Computed properties of PtPdAu2 (P2/m)

The starting structure is that of PdAu (R-3m), with 1/2 of the Pd replaced by Pt in one ordered arrangement.

PBE: plane-wave DFT (Quantum ESPRESSO), gave the structure
SevenNet-0: machine-learned potential, relaxed for itself

Computing times, on virtual CPUs of a shared server
Method | k-points | One run
PBE (Quantum ESPRESSO) | 8×13×8 | 90 s on 6 CPUs
SevenNet-0 | n/a | under 1 s on 1 CPU
One run is the wall time to compute the 4-atom cell from scratch, at fixed geometry with those k-points, plus any analysis of its bands, orbitals and charges, which differs between methods.

The density of states is a broadened average over interpolated bands, and can be 20% or more from the value at the Fermi level itself. The Fermi velocity is from interpolated bands, which at times puts it 10 to 20% too low. The k-mesh alone can make changes of about 3% in the density of states, so its trend here is hardly resolved.

The crystal is monoclinic (P2/m). Its primitive cell in fractional coordinates:
a, b, c = 4.958, 2.866, 4.964 Å; α, β, γ = 90°, 109.59°, 90°
Pd 0.5 0.5 0
Pt 0.5 0 0.5
Au 0 0 0
Au 0 0.5 0.5

Property | PBE | SevenNet-0
Formation energy (eV/atom) | −0.018 | 0.001
Volume per atom (Å³) | 16.61 | 16.80
Bulk modulus (GPa) | n/a | 165
Density of states at E_F (states/eV per atom) | 0.64 | n/a
Mean Fermi velocity (10⁵ m/s) | 4.9 | n/a

It has no band gap in PBE, and the states at the Fermi level are mainly Pt d and Pd d.

At 0 K, SevenNet-0 finds no imaginary vibration in a supercell of 64 atoms.